Relaxed structures from a DFT study of interstitial B in Si3N4 (P63/m)

They can include metastable forms and reference structures, such as a clean host or a free molecule. Learned potentials proposed many of the starting structures, and made any amorphous part.

A periodic cell (BN48Si36, charge -3), relaxed in HSE06:
85
Lattice="3.8028 -6.5866 5.8122 -7.6055 0 5.8122 -3.8028 -6.5866 -5.8122" pbc="T T T"
N -2.867 -8.73 -2.153
N -2.445 -4.578 -2.176
N -6.27 -6.382 -2.128
N -1.526 -6.748 -0.783
N -1.107 -11.045 -0.695
Si -3.631 -9.265 -0.697
N -5.208 -8.542 -0.676
N -8.957 -6.727 -0.742
Si -6.344 -5.4 -0.687
Si -1.614 -5.047 -0.736
N -4.865 -4.433 -0.716
N -1.348 -1.928 -0.716
Si -1.307 -7.813 0.584
N -7.619 -8.774 0.667
N -2.82 -8.759 0.738
Si -8.979 -7.68 0.7
N -2.449 -4.631 0.732
Si -4.046 -3.95 0.733
N -3.758 -2.247 0.684
Si -2.201 -1.519 0.737
Si -0.219 -10.649 0.774
Si -6.041 -8.11 0.809
N -6.241 -6.372 0.766
N -1.363 -6.835 2.099
Si -2.495 -12.04 2.215
N -1.081 -11.073 2.241
N -3.861 -10.993 2.176
Si -3.624 -9.268 2.192
N -9.021 -6.778 2.178
Si -6.277 -5.47 2.249
Si 1.396 -5.336 2.234
Si -9.231 -5.096 2.189
Si -1.593 -5.114 2.157
N -7.638 -4.379 2.201
N -4.848 -4.443 2.197
N -0.041 -4.361 2.205
Si -7.305 -2.682 2.218
Si 0.196 -2.654 2.196
N -1.383 -1.933 2.203
N -5.217 -8.577 2.277
N -7.753 -8.696 3.345
N -6.369 -11.51 3.492
Si -0.245 -10.508 3.634
N -2.691 -8.83 3.593
N 0.048 -8.796 3.57
Si 1.634 -8.072 3.627
Si -1.337 -7.763 3.56
Si -9.055 -7.719 3.589
N 1.336 -6.367 3.645
N -2.462 -4.682 3.607
Si -4.03 -3.921 3.638
N -3.784 -2.215 3.606
N -6.275 -6.399 3.697
N -6.503 -2.206 3.679
Si -2.222 -1.51 3.673
Si -5.139 -1.12 3.663
Si -7.727 -10.403 3.77
Si -6.096 -8.253 3.856
N -6.514 -9.713 4.949
N -1.392 -6.839 5.05
Si -5.574 -11.416 5.066
N -3.885 -10.874 5.099
Si -3.522 -9.163 5.098
N -4.765 -8.025 5.142
Si -6.229 -5.405 5.104
Si 1.321 -5.433 5.104
Si -1.638 -5.113 5.067
N -7.629 -4.362 5.11
N -4.836 -4.374 5.092
N -0.068 -4.399 5.093
Si -7.371 -2.655 5.107
B -7.271 -8.907 6.165
Si -1.314 -7.784 6.517
N -2.483 -4.678 6.505
N -6.363 -11.554 6.62
N -2.653 -8.852 6.578
Si -5.731 -7.905 6.585
N 1.344 -6.398 6.561
N -6.154 -6.227 6.604
Si -4.053 -3.9 6.586
N -6.594 -2.139 6.562
N -1.316 -6.853 7.949
Si -1.637 -5.152 7.949
N -4.965 -8.375 8.078
N -4.845 -4.326 8.057

A periodic cell (BN48Si36, charge +3), relaxed in DD-RSH-CAM:
85
Lattice="3.8028 -6.5866 5.8122 -7.6055 0 5.8122 -3.8028 -6.5866 -5.8122" pbc="T T T"
N -2.787 -8.781 -2.22
N -6.167 -6.395 -2.215
N -2.398 -4.6 -2.221
Si -3.992 -4.008 -2.216
Si -3.635 -9.29 -0.8
N -5.2 -8.594 -0.773
N -9.005 -6.816 -0.76
N -1.43 -6.786 -0.828
Si -6.209 -5.456 -0.76
Si -1.563 -5.055 -0.774
N -4.804 -4.398 -0.77
N -1.005 -10.963 -0.741
N -1.365 -2.006 -0.74
Si -1.561 -7.737 0.524
N -3.785 -2.223 0.636
Si -0.184 -10.595 0.705
N -7.599 -8.785 0.7
N -2.853 -8.772 0.676
Si -6.016 -8.116 0.684
Si -8.979 -7.759 0.682
N -6.16 -6.392 0.687
N -2.41 -4.709 0.71
Si -3.995 -3.942 0.701
Si -2.202 -1.528 0.708
N -0.021 -8.726 0.844
N -3.798 -11 2.148
N -1.014 -10.996 2.15
Si -3.647 -9.297 2.146
N -5.195 -8.571 2.147
B -0.246 -8.163 2.15
N -1.213 -7.009 2.149
N -9.013 -6.805 2.128
Si -6.2 -5.453 2.141
Si -9.163 -5.087 2.138
N -4.806 -4.425 2.141
N 0.045 -4.42 2.149
Si 0.222 -2.68 2.136
N -1.38 -2.023 2.144
Si -2.428 -12.042 2.153
Si -5.395 -11.68 2.157
Si -1.534 -5.01 2.151
N -7.586 -4.416 2.152
Si -7.356 -2.716 2.164
N -0.017 -8.724 3.459
Si -8.991 -7.769 3.545
N -6.216 -11.217 3.609
Si -7.782 -10.497 3.607
N -2.847 -8.778 3.618
Si -6.017 -8.104 3.593
Si 1.75 -8.042 3.635
N -6.175 -6.387 3.604
N 1.47 -6.363 3.61
N -2.415 -4.722 3.585
Si -3.998 -3.939 3.591
N -6.579 -2.194 3.61
N -3.788 -2.228 3.581
Si -2.212 -1.536 3.591
Si -5.167 -1.185 3.614
N -7.602 -8.781 3.662
Si -1.557 -7.739 3.773
Si -5.379 -11.69 5.044
Si -6.19 -5.424 5.039
N 0.006 -4.414 5.045
N -3.792 -11.013 5.058
Si -3.612 -9.32 5.089
N -5.184 -8.584 5.052
N -1.416 -6.798 5.128
Si 1.401 -5.419 5.074
Si -1.585 -5.065 5.082
N -7.586 -4.41 5.063
N -4.792 -4.418 5.051
Si -7.362 -2.701 5.062
N -6.205 -11.204 6.505
N -2.783 -8.788 6.514
Si -5.865 -8.039 6.49
N -6.149 -6.367 6.513
N 1.435 -6.389 6.507
N -2.414 -4.623 6.517
Si -3.99 -3.906 6.504
N -6.577 -2.194 6.507
Si -1.371 -7.781 6.566
N -5.152 -8.559 7.966
N -1.39 -6.817 7.982
Si -6.148 -5.409 7.964
N -4.783 -4.392 7.967

A periodic cell (BN48Si36, charge +2, net moment 1 μB), relaxed in DD-RSH-CAM:
85
Lattice="3.8028 -6.5866 5.8122 -7.6055 0 5.8122 -3.8028 -6.5866 -5.8122" pbc="T T T"
N -2.791 -8.784 -2.216
N -6.171 -6.393 -2.213
N -2.41 -4.609 -2.216
Si -3.634 -9.294 -0.792
N -5.198 -8.59 -0.77
N -9.008 -6.817 -0.759
N -1.437 -6.804 -0.801
Si -6.211 -5.45 -0.758
Si -1.566 -5.07 -0.771
N -4.802 -4.409 -0.765
N -1.369 -1.991 -0.766
N -1.007 -10.958 -0.738
Si -1.539 -7.761 0.571
N -3.78 -2.224 0.64
Si -0.194 -10.562 0.709
N -7.601 -8.786 0.699
N -2.854 -8.782 0.685
Si -6.017 -8.118 0.689
Si -8.985 -7.761 0.686
N -6.16 -6.395 0.687
N -2.407 -4.707 0.71
Si -3.987 -3.945 0.7
Si -2.195 -1.526 0.687
N -0.029 -8.738 0.821
N -3.808 -11.006 2.15
N -9.018 -6.81 2.136
Si -6.196 -5.457 2.142
Si -9.17 -5.086 2.144
Si -1.526 -5.069 2.149
N -4.801 -4.426 2.14
N 0.037 -4.415 2.148
Si 0.217 -2.684 2.135
N -1.375 -2.004 2.137
Si -2.429 -12.039 2.153
N -1.023 -10.994 2.151
Si -3.649 -9.302 2.15
N -5.2 -8.574 2.155
B -0.056 -8.028 2.153
N -1.248 -6.957 2.151
N -7.582 -4.428 2.151
Si -7.347 -2.727 2.161
N -0.026 -8.742 3.486
N -6.224 -11.225 3.607
Si -0.2 -10.568 3.596
Si -7.79 -10.498 3.607
N -2.852 -8.788 3.617
Si -6.014 -8.105 3.613
Si 1.693 -8.045 3.591
Si -8.994 -7.768 3.562
N -6.17 -6.387 3.603
N 1.491 -6.346 3.62
N -2.41 -4.716 3.582
Si -3.987 -3.936 3.587
N -6.566 -2.207 3.608
N -3.783 -2.222 3.577
Si -2.206 -1.532 3.587
Si -5.167 -1.187 3.611
N -7.602 -8.782 3.657
Si -1.538 -7.766 3.729
Si -5.388 -11.687 5.05
Si -6.185 -5.417 5.036
N -4.789 -4.406 5.042
N -3.799 -11.012 5.061
Si -3.626 -9.309 5.092
N -5.192 -8.574 5.075
N -1.425 -6.817 5.102
Si 1.407 -5.417 5.073
Si -1.586 -5.085 5.073
N -7.59 -4.408 5.055
N 0.002 -4.418 5.051
Si -7.379 -2.693 5.053
N -6.217 -11.209 6.511
N -2.77 -8.803 6.51
Si -5.921 -8.039 6.532
Si -1.37 -7.786 6.547
N 1.434 -6.386 6.508
N -6.126 -6.345 6.497
N -2.418 -4.632 6.511
Si -3.993 -3.909 6.502
N -6.583 -2.194 6.503
N -5.124 -8.586 7.965
N -1.394 -6.825 7.972
Si -6.159 -5.413 7.963
Si -1.597 -5.103 7.965
N -4.789 -4.387 7.965

A periodic cell (BN48Si36, charge +1), relaxed in DD-RSH-CAM:
85
Lattice="3.8028 -6.5866 5.8122 -7.6055 0 5.8122 -3.8028 -6.5866 -5.8122" pbc="T T T"
N -2.79 -8.775 -2.179
N -6.183 -6.348 -2.205
N -2.406 -4.627 -2.184
N -4.803 -4.41 -0.775
Si -3.619 -9.229 -0.727
N -5.195 -8.531 -0.734
N -9.026 -6.777 -0.714
N -1.412 -6.807 -0.726
Si -6.207 -5.418 -0.734
Si -1.586 -5.084 -0.718
N -1.379 -1.975 -0.72
N -0.897 -11.097 -0.557
Si -0.086 -12.493 0.717
B -0.233 -10.298 0.729
N -7.608 -8.781 0.735
N -2.812 -8.751 0.725
N -0.032 -8.843 0.725
Si -6.027 -8.09 0.723
Si -8.99 -7.76 0.728
Si -1.392 -7.764 0.725
N -6.195 -6.365 0.717
N -2.428 -4.622 0.723
Si -4.011 -3.917 0.707
N -3.814 -2.198 0.716
Si -2.227 -1.548 0.726
N -0.896 -11.087 2.009
Si -2.461 -11.985 2.167
Si -5.396 -11.651 2.172
N -3.808 -10.946 2.182
Si -3.62 -9.224 2.178
N -5.202 -8.543 2.181
N -9.025 -6.786 2.173
N -1.407 -6.805 2.173
Si -6.213 -5.425 2.176
Si 1.382 -5.44 2.186
Si -1.597 -5.08 2.178
Si -9.162 -5.049 2.194
N -7.596 -4.376 2.161
N -4.817 -4.403 2.17
N -0.004 -4.407 2.186
Si -7.399 -2.655 2.179
Si 0.209 -2.696 2.176
N -1.377 -1.968 2.174
N -6.209 -11.204 3.64
Si -0.17 -10.513 3.58
N -2.789 -8.761 3.628
N -0.005 -8.794 3.604
Si -6.034 -8.105 3.638
Si 1.589 -8.108 3.637
Si -8.999 -7.749 3.635
Si -1.383 -7.744 3.627
N -6.205 -6.38 3.629
N -2.432 -4.616 3.628
Si -4.016 -3.906 3.635
N -6.597 -2.166 3.636
N -3.809 -2.182 3.635
Si -2.22 -1.503 3.621
Si -5.194 -1.149 3.634
Si -7.788 -10.52 3.681
N -7.625 -8.801 3.657
N 1.423 -6.369 3.66
Si -5.358 -11.628 5.074
N -3.79 -10.96 5.098
Si -3.599 -9.238 5.086
N -5.201 -8.574 5.089
N -1.397 -6.79 5.08
Si -6.222 -5.44 5.091
Si 1.333 -5.407 5.093
Si -1.605 -5.066 5.079
N -7.607 -4.404 5.08
N -4.818 -4.417 5.096
N -0.012 -4.363 5.087
Si -7.394 -2.693 5.089
N -6.318 -11.196 6.539
N -2.795 -8.742 6.537
Si -6.047 -8.133 6.542
Si -1.386 -7.736 6.537
N -6.213 -6.4 6.547
N 1.365 -6.375 6.539
N -2.428 -4.615 6.539
N -6.553 -2.248 6.54
Si -4.018 -3.913 6.559
N -5.196 -8.569 7.994
N -1.403 -6.785 7.993
N -4.808 -4.43 8.036

A periodic cell (BN48Si36, charge -1, net moment 2 μB), relaxed in DD-RSH-CAM:
85
Lattice="3.8028 -6.5866 5.8122 -7.6055 0 5.8122 -3.8028 -6.5866 -5.8122" pbc="T T T"
Si -3.553 -6.361 -5.095
N -2.795 -8.744 -2.19
N -6.152 -6.348 -2.217
N -2.444 -4.622 -2.18
N -8.846 -6.766 -0.783
N -4.826 -4.384 -0.769
Si -3.607 -9.24 -0.731
N -5.197 -8.541 -0.735
N -1.411 -6.815 -0.706
Si -6.222 -5.417 -0.749
Si -1.608 -5.093 -0.728
N -1.393 -2.007 -0.718
N -1.016 -10.898 -0.607
B -0.304 -10.388 0.729
N -0.026 -8.871 0.732
N -7.638 -8.749 0.727
N -2.831 -8.729 0.727
Si -6.047 -8.089 0.72
Si -1.377 -7.794 0.732
Si -9.057 -7.681 0.727
N -6.172 -6.355 0.713
N -2.443 -4.636 0.723
Si -4.021 -3.909 0.702
N -3.818 -2.194 0.715
Si -2.232 -1.514 0.724
Si -2.392 -11.966 2.144
N -1.017 -10.885 2.065
Si -5.403 -11.645 2.176
N -3.812 -10.964 2.192
Si -3.614 -9.249 2.176
N -5.2 -8.547 2.174
N -8.851 -6.768 2.239
N -1.412 -6.809 2.171
Si -6.234 -5.424 2.176
Si 1.39 -5.435 2.196
Si -9.193 -5.059 2.2
Si -1.602 -5.088 2.176
N -7.611 -4.365 2.169
N -4.829 -4.4 2.168
N -0.012 -4.417 2.196
Si -7.401 -2.65 2.181
Si 0.208 -2.705 2.177
N -1.394 -2.005 2.167
N -6.235 -11.2 3.636
Si -0.219 -10.473 3.56
N 0.001 -8.756 3.634
N -2.808 -8.738 3.633
Si -6.023 -8.102 3.633
Si 1.592 -8.088 3.647
Si -8.968 -7.746 3.647
Si -1.392 -7.736 3.629
N -6.169 -6.373 3.636
N -2.439 -4.631 3.627
Si -4.016 -3.912 3.628
N -6.589 -2.164 3.641
N -3.796 -2.197 3.607
Si -2.21 -1.499 3.617
Si -5.165 -1.149 3.619
Si -7.823 -10.494 3.71
N -7.601 -8.786 3.651
N 1.444 -6.356 3.666
Si -5.386 -11.643 5.068
N -3.804 -10.955 5.097
Si -3.605 -9.242 5.089
N -5.199 -8.566 5.094
N -1.429 -6.783 5.077
Si -6.222 -5.441 5.096
Si 1.406 -5.38 5.119
Si -1.597 -5.055 5.087
N -7.622 -4.419 5.066
N -4.82 -4.414 5.092
N -0.008 -4.37 5.08
Si -7.396 -2.707 5.088
N -6.338 -11.269 6.539
N -2.797 -8.738 6.538
Si -6.069 -8.149 6.546
Si -1.384 -7.727 6.529
N 1.267 -6.376 6.537
N -2.442 -4.596 6.539
N -6.52 -2.355 6.538
N -6.209 -6.401 6.552
Si -4.036 -3.873 6.562
N -5.195 -8.561 7.999
N -1.432 -6.788 7.981
N -4.815 -4.411 8.034

A periodic cell (BN48Si36, charge -2, net moment 1 μB), relaxed in DD-RSH-CAM:
85
Lattice="3.8028 -6.5866 5.8122 -7.6055 0 5.8122 -3.8028 -6.5866 -5.8122" pbc="T T T"
Si -3.498 -6.456 -5.085
N -2.792 -8.741 -2.192
N -6.125 -6.348 -2.227
N -2.453 -4.623 -2.179
N -8.73 -6.741 -0.848
Si -6.234 -5.419 -0.755
N -4.833 -4.376 -0.769
Si -3.614 -9.236 -0.734
N -5.207 -8.54 -0.731
N -1.416 -6.825 -0.689
Si -1.613 -5.104 -0.733
N -1.398 -2.03 -0.727
N -1.025 -10.891 -0.606
B -0.295 -10.408 0.731
N -0.025 -8.877 0.736
N -7.674 -8.715 0.729
N -2.839 -8.731 0.728
Si -6.078 -8.086 0.72
Si -1.38 -7.805 0.739
Si -9.15 -7.589 0.724
N -6.158 -6.349 0.71
N -2.448 -4.647 0.721
Si -4.02 -3.901 0.699
N -3.801 -2.188 0.708
Si -2.201 -1.484 0.722
Si -2.385 -11.967 2.135
N -1.027 -10.87 2.065
Si -5.411 -11.645 2.175
N -3.816 -10.964 2.197
Si -3.623 -9.252 2.175
N -5.209 -8.549 2.171
N -1.418 -6.814 2.172
Si -6.245 -5.425 2.174
Si 1.39 -5.435 2.202
Si -9.19 -5.073 2.204
Si -1.609 -5.093 2.177
N -7.61 -4.35 2.168
N -4.835 -4.395 2.164
N -0.021 -4.433 2.212
Si 0.209 -2.717 2.173
Si -7.394 -2.642 2.182
N -1.401 -2.031 2.171
N -8.745 -6.743 2.304
N -6.238 -11.2 3.637
Si -0.226 -10.473 3.557
N -0.004 -8.755 3.631
N -2.817 -8.732 3.632
Si -6.021 -8.101 3.633
Si -1.397 -7.736 3.628
N -6.138 -6.371 3.64
N -2.448 -4.64 3.627
Si -4.02 -3.912 3.624
N -6.582 -2.16 3.643
N -3.79 -2.203 3.591
Si -2.208 -1.502 3.612
Si -5.148 -1.142 3.612
Si -7.824 -10.496 3.718
N -7.592 -8.792 3.669
Si 1.59 -8.092 3.65
Si -8.952 -7.743 3.654
N 1.444 -6.358 3.672
N -7.628 -4.437 5.048
Si -5.383 -11.66 5.066
N -3.804 -10.943 5.097
Si -3.602 -9.238 5.094
N -5.196 -8.561 5.098
N -1.439 -6.778 5.069
Si -6.218 -5.441 5.097
Si 1.405 -5.38 5.128
Si -1.606 -5.048 5.091
N -4.822 -4.408 5.091
N -0.015 -4.366 5.077
Si -7.393 -2.722 5.09
N -6.344 -11.279 6.541
N -2.787 -8.73 6.536
Si -6.071 -8.15 6.548
Si -1.365 -7.72 6.522
N 1.186 -6.368 6.537
N -2.455 -4.581 6.54
N -6.517 -2.437 6.538
N -6.207 -6.401 6.556
Si -4.058 -3.833 6.564
N -5.193 -8.553 7.999
N -1.444 -6.787 7.968
N -4.817 -4.41 8.039

A periodic cell (BN48Si36, charge -3), relaxed in DD-RSH-CAM:
85
Lattice="3.8028 -6.5866 5.8122 -7.6055 0 5.8122 -3.8028 -6.5866 -5.8122" pbc="T T T"
N -2.872 -8.733 -2.156
Si -1.455 -7.721 -2.225
N -2.442 -4.582 -2.177
N -6.268 -6.378 -2.129
N -1.529 -6.749 -0.787
N -1.103 -11.05 -0.696
Si -3.639 -9.266 -0.701
N -5.213 -8.54 -0.678
N -8.962 -6.736 -0.74
Si -6.335 -5.398 -0.687
Si -1.612 -5.049 -0.738
N -4.858 -4.428 -0.715
N -1.354 -1.928 -0.714
Si -1.326 -7.805 0.586
N -7.62 -8.774 0.672
N -2.831 -8.763 0.734
Si -8.985 -7.686 0.701
N -2.444 -4.631 0.731
Si -4.039 -3.947 0.734
N -3.762 -2.243 0.688
Si -2.205 -1.516 0.737
Si -0.212 -10.661 0.771
Si -6.044 -8.106 0.807
N -6.239 -6.368 0.767
N -1.368 -6.834 2.106
Si -2.489 -12.037 2.215
N -1.073 -11.074 2.241
N -3.856 -10.994 2.176
Si -3.628 -9.269 2.191
N -9.025 -6.782 2.178
Si -6.27 -5.465 2.249
Si 1.401 -5.335 2.231
Si -9.225 -5.101 2.189
Si -1.591 -5.113 2.158
N -7.634 -4.38 2.202
N -4.841 -4.438 2.198
N -0.037 -4.363 2.204
Si -7.312 -2.682 2.218
Si 0.189 -2.654 2.196
N -1.388 -1.932 2.202
N -5.22 -8.578 2.273
N -7.758 -8.695 3.355
N -6.357 -11.499 3.493
Si -0.239 -10.509 3.633
N -2.698 -8.829 3.593
N 0.045 -8.794 3.572
Si 1.631 -8.069 3.628
Si -1.343 -7.766 3.562
N 1.339 -6.364 3.643
N -2.456 -4.68 3.609
Si -4.023 -3.92 3.64
N -3.787 -2.213 3.608
N -6.271 -6.394 3.697
N -6.511 -2.208 3.679
Si -2.227 -1.506 3.672
Si -5.146 -1.125 3.663
Si -7.724 -10.403 3.771
Si -6.1 -8.252 3.852
N -6.519 -9.715 4.944
Si -5.567 -11.418 5.065
N -3.879 -10.876 5.099
Si -3.524 -9.166 5.098
N -4.775 -8.039 5.141
N -1.393 -6.842 5.053
Si -6.224 -5.4 5.104
Si 1.325 -5.433 5.102
Si -1.634 -5.115 5.068
N -7.627 -4.363 5.109
N -4.83 -4.372 5.092
N -0.066 -4.401 5.092
Si -7.378 -2.655 5.106
B -7.275 -8.908 6.162
Si -1.32 -7.785 6.521
N -2.476 -4.679 6.507
N -6.348 -11.547 6.619
N -2.66 -8.85 6.578
Si -5.729 -7.901 6.585
N 1.345 -6.394 6.561
N -6.147 -6.224 6.602
Si -4.045 -3.9 6.586
N -6.6 -2.144 6.561
N -1.321 -6.854 7.951
Si -1.632 -5.152 7.951
N -4.972 -8.379 8.079
N -4.839 -4.328 8.055

A periodic cell (BN48Si36, net moment 1 μB), relaxed in HSE06:
85
Lattice="3.8028 -6.5866 5.8122 -7.6055 0 5.8122 -3.8028 -6.5866 -5.8122" pbc="T T T"
N -2.784 -8.768 -2.176
N -6.153 -6.352 -2.21
N -2.446 -4.633 -2.197
N -4.811 -4.396 -0.759
Si -3.612 -9.227 -0.723
N -5.188 -8.531 -0.736
N -8.88 -6.795 -0.717
N -1.412 -6.796 -0.722
Si -6.203 -5.423 -0.739
Si -1.607 -5.07 -0.733
N -1.393 -2.011 -0.713
N -0.963 -11.026 -0.55
Si 0.07 -12.648 0.223
N -0.05 -8.866 0.735
N -7.584 -8.804 0.748
N -2.816 -8.73 0.727
Si -6.008 -8.097 0.73
Si -8.945 -7.765 0.733
Si -1.383 -7.757 0.73
N -6.182 -6.372 0.721
N -2.438 -4.622 0.726
Si -4.022 -3.913 0.714
N -3.817 -2.198 0.732
Si -2.229 -1.531 0.731
B -0.404 -10.317 0.79
N -1.026 -10.883 2.086
Si -2.4 -11.971 2.158
Si -5.386 -11.647 2.179
N -3.801 -10.96 2.182
Si -3.597 -9.245 2.186
N -5.183 -8.547 2.187
N -8.99 -6.804 2.183
N -1.407 -6.792 2.176
Si -6.233 -5.429 2.179
Si 1.379 -5.445 2.194
Si -9.209 -5.073 2.168
Si -1.596 -5.069 2.177
N -7.62 -4.386 2.17
N -4.83 -4.407 2.179
N -0.001 -4.398 2.186
Si -7.402 -2.667 2.188
Si 0.218 -2.683 2.176
N -1.373 -1.976 2.173
N -6.2 -11.179 3.636
Si -0.213 -10.472 3.577
N 0.004 -8.759 3.636
N -2.796 -8.732 3.639
Si -6.021 -8.114 3.644
Si -8.986 -7.747 3.642
Si -1.382 -7.73 3.634
N -6.204 -6.386 3.635
N -2.439 -4.622 3.631
Si -4.022 -3.915 3.64
N -6.587 -2.168 3.644
N -3.799 -2.198 3.629
Si -2.212 -1.501 3.619
Si -5.172 -1.153 3.638
Si -7.795 -10.509 3.7
N -7.614 -8.796 3.663
Si 1.594 -8.1 3.651
N 1.424 -6.361 3.672
Si -5.345 -11.641 5.072
N -3.773 -10.957 5.085
Si -3.591 -9.24 5.094
N -5.196 -8.575 5.102
N -1.41 -6.781 5.087
Si -6.235 -5.449 5.1
Si 1.318 -5.408 5.116
Si -1.607 -5.06 5.085
N -7.614 -4.403 5.083
N -4.822 -4.428 5.107
N -0.021 -4.355 5.083
Si -7.39 -2.688 5.094
N -6.282 -11.262 6.508
Si -1.382 -7.729 6.545
N 1.293 -6.384 6.542
N -2.431 -4.625 6.544
N -6.532 -2.24 6.539
N -2.794 -8.74 6.55
Si -6.068 -8.161 6.551
N -6.223 -6.415 6.555
Si -4.016 -3.927 6.572
N -5.197 -8.569 8.003
N -1.414 -6.786 8.003
N -4.811 -4.436 8.046

A periodic cell (BN48Si36, net moment 1 μB), relaxed in DD-RSH-CAM:
85
Lattice="3.8028 -6.5866 5.8122 -7.6055 0 5.8122 -3.8028 -6.5866 -5.8122" pbc="T T T"
N -2.788 -8.771 -2.175
N -6.155 -6.346 -2.207
N -2.441 -4.635 -2.199
N -4.806 -4.394 -0.758
Si -3.618 -9.228 -0.724
N -5.192 -8.529 -0.735
N -8.883 -6.802 -0.717
N -1.413 -6.803 -0.723
Si -6.199 -5.418 -0.737
Si -1.603 -5.076 -0.735
N -1.397 -2.006 -0.712
N -0.964 -11.024 -0.544
Si 0.078 -12.638 0.219
N -0.049 -8.857 0.737
N -7.581 -8.806 0.748
N -2.822 -8.735 0.727
Si -6.009 -8.092 0.731
Si -8.946 -7.773 0.733
Si -1.392 -7.76 0.731
N -6.181 -6.367 0.723
N -2.433 -4.624 0.722
Si -4.015 -3.911 0.713
N -3.815 -2.196 0.731
Si -2.23 -1.523 0.732
B -0.391 -10.313 0.794
N -1.022 -10.883 2.087
Si -2.398 -11.968 2.159
Si -5.382 -11.653 2.182
N -3.8 -10.961 2.182
Si -3.605 -9.246 2.186
N -5.189 -8.545 2.189
N -8.99 -6.811 2.181
N -1.41 -6.796 2.178
Si -6.228 -5.425 2.181
Si 1.383 -5.437 2.195
Si -9.203 -5.081 2.17
Si -1.595 -5.073 2.174
N -7.618 -4.386 2.169
N -4.825 -4.406 2.177
N -0.002 -4.397 2.185
Si -7.408 -2.666 2.187
Si 0.213 -2.681 2.176
N -1.376 -1.972 2.173
N -6.196 -11.181 3.637
Si -0.206 -10.472 3.577
N 0.001 -8.758 3.635
N -2.803 -8.736 3.639
Si -6.026 -8.109 3.644
Si -8.99 -7.752 3.64
Si -1.389 -7.735 3.635
N -6.203 -6.382 3.637
N -2.434 -4.624 3.629
Si -4.016 -3.915 3.638
N -6.591 -2.172 3.643
N -3.796 -2.198 3.628
Si -2.212 -1.494 3.619
Si -5.174 -1.161 3.638
Si -7.791 -10.512 3.704
N -7.616 -8.799 3.664
Si 1.59 -8.098 3.651
N 1.42 -6.36 3.669
Si -5.341 -11.647 5.072
N -3.773 -10.958 5.086
Si -3.598 -9.24 5.094
N -5.2 -8.571 5.1
N -1.414 -6.787 5.088
Si -6.231 -5.443 5.099
Si 1.317 -5.402 5.111
Si -1.609 -5.067 5.086
N -7.614 -4.402 5.083
N -4.817 -4.426 5.105
N -0.027 -4.356 5.083
Si -7.397 -2.687 5.093
N -6.277 -11.267 6.51
N -2.798 -8.744 6.549
Si -1.386 -7.735 6.546
N 1.297 -6.375 6.538
N -2.426 -4.628 6.547
N -6.538 -2.24 6.538
Si -6.067 -8.154 6.551
N -6.224 -6.407 6.555
Si -4.01 -3.929 6.569
N -5.2 -8.565 8.003
N -1.414 -6.792 8.004
N -4.804 -4.431 8.046

A periodic cell (BN48Si36, atomic moments summing to 0.4 μB), relaxed in r2SCAN:
85
Lattice="3.8028 -6.5866 5.8122 -7.6055 0 5.8122 -3.8028 -6.5866 -5.8122" pbc="T T T"
N -2.785 -8.769 -2.177
N -6.154 -6.353 -2.21
N -2.446 -4.633 -2.196
N -4.811 -4.395 -0.757
Si -3.613 -9.225 -0.724
N -5.19 -8.532 -0.737
N -8.874 -6.799 -0.718
N -1.412 -6.797 -0.722
Si -6.202 -5.422 -0.74
Si -1.608 -5.071 -0.732
N -1.395 -2.014 -0.712
N -0.965 -11.021 -0.554
Si 0.077 -12.642 0.214
N -0.05 -8.861 0.735
N -7.583 -8.805 0.748
N -2.817 -8.73 0.727
Si -6.007 -8.097 0.729
Si -8.945 -7.767 0.733
Si -1.387 -7.755 0.731
N -6.182 -6.372 0.72
N -2.438 -4.621 0.727
Si -4.022 -3.913 0.714
N -3.82 -2.198 0.732
Si -2.232 -1.53 0.73
B -0.407 -10.312 0.792
N -1.028 -10.881 2.089
Si -2.401 -11.97 2.159
Si -5.385 -11.648 2.179
N -3.801 -10.959 2.183
Si -3.599 -9.243 2.187
N -5.185 -8.548 2.187
N -8.987 -6.804 2.183
N -1.407 -6.792 2.178
Si -6.231 -5.429 2.179
Si 1.38 -5.445 2.194
Si -9.206 -5.074 2.171
Si -1.596 -5.07 2.177
N -7.618 -4.386 2.171
N -4.83 -4.407 2.18
N 0 -4.399 2.186
Si -7.403 -2.666 2.189
Si 0.217 -2.684 2.175
N -1.374 -1.977 2.17
N -6.197 -11.176 3.636
Si -0.212 -10.472 3.578
N 0.002 -8.759 3.637
N -2.797 -8.733 3.64
Si -6.02 -8.112 3.644
Si -8.988 -7.747 3.642
Si -1.384 -7.731 3.636
N -6.203 -6.386 3.634
N -2.437 -4.621 3.631
Si -4.021 -3.916 3.64
N -6.587 -2.169 3.645
N -3.798 -2.199 3.628
Si -2.212 -1.501 3.617
Si -5.172 -1.156 3.637
Si -7.792 -10.507 3.697
N -7.614 -8.793 3.664
Si 1.593 -8.1 3.652
N 1.424 -6.361 3.673
Si -5.347 -11.645 5.072
N -3.775 -10.96 5.085
Si -3.593 -9.241 5.094
N -5.197 -8.577 5.101
N -1.411 -6.781 5.088
Si -6.233 -5.45 5.099
Si 1.319 -5.407 5.117
Si -1.607 -5.061 5.085
N -7.614 -4.405 5.083
N -4.822 -4.428 5.107
N -0.021 -4.354 5.082
Si -7.392 -2.69 5.094
N -6.276 -11.257 6.512
Si -1.386 -7.73 6.546
N 1.29 -6.384 6.543
N -2.429 -4.624 6.545
N -6.531 -2.244 6.539
N -2.795 -8.742 6.55
Si -6.066 -8.16 6.551
N -6.223 -6.414 6.555
Si -4.014 -3.928 6.572
N -5.198 -8.57 8.004
N -1.414 -6.786 8.004
N -4.81 -4.436 8.045
